HfTi2AlN (Cmcm)

This crystal was modelled from Hf3AlN (Cmcm) by replacing 66.7% of the Hf by Zr in an ordered pattern, then replacing Zr by Ti.

Structure relaxed by r2SCAN in our DFT code. Relaxed separately: the hybrid HSE06 (our DFT code), PBEsol (our DFT code) and the machine-learned potential PET-OMat-S.

Computing times, on virtual CPUs of a shared AMD EPYC server
Method | k-points | One run
r2SCAN (our DFT code) | 10×10×4 | 94 s on 1 CPU
r2SCAN (VASP) | 10×10×4 | not given
PBEsol (our DFT code) | 10×10×4 | 62 s on 1 CPU
r2SCAN+SOC (our DFT code) | 10×10×4 | 2 min on 2 CPUs
HSE06 (our DFT code) | 10×10×4 | 58 s on 8 CPUs
HISS (our DFT code) | 10×10×4 | 62 s on 8 CPUs
PET-OMat-S | n/a | under 1 s on 1 CPU
PBEsol+DMFT (w2dynamics) | 12×12×4 | not given
One run is the wall time to compute the 10-atom cell from scratch, at fixed geometry with those k-points, plus any analysis of its bands, orbitals and charges, which differs between methods. DMFT's k-points and times are for primitive cells, which can have fewer atoms, and one run covers its bands and all the iterations of its loop.

HSE06 tends to make a metal's bands too wide and its moments too large, so a GGA is often nearer to measurement. The density of states is a broadened average over interpolated bands, and can be 20% or more from the value at the Fermi level itself. The k-mesh alone can make changes of about 3% in the density of states, so its trend here is hardly resolved.

Orthorhombic, Cmcm (No. 63), with a = 3.127 Å, b = 10.777 Å, c = 8.753 Å
N 4a (0, 0, 0)
Al 4c (0, 0.2438, 1/4)
Hf 4c (0, 0.0386, 3/4)
Ti 8f (0, 0.6264, 0.032)

Method | Formation energy (eV/atom) | Volume per atom (Å³) | Bulk modulus (GPa) | Density of states within 0.4 eV of E_F (states/eV per atom)
r2SCAN | −1.083 | 14.75 | n/a | 0.51
HSE06 | −1.050 | 14.65 | n/a | 0.38
PBEsol | −1.063 | 14.50 | n/a | 0.56
PET-OMat-S | −1.017 | 14.93 | 140 | n/a

It has no band gap in r2SCAN, and the states at the Fermi level are mainly Ti d. It has none in HSE06 or HISS either. Dynamical mean-field theory (PBEsol+DMFT in w2dynamics; U = 4.6 eV and J = 0.57 eV on Ti d; a static U of 6 eV on N p) describes the paramagnet at 600 K. Such results depend on U and J, and some true Mott insulators stay metals. The paramagnet is a Fermi liquid. It has a mass enhancement of 1.1 and no large unscreened d moment.

At 0 K, PBEsol finds no imaginary vibration at the zone centre.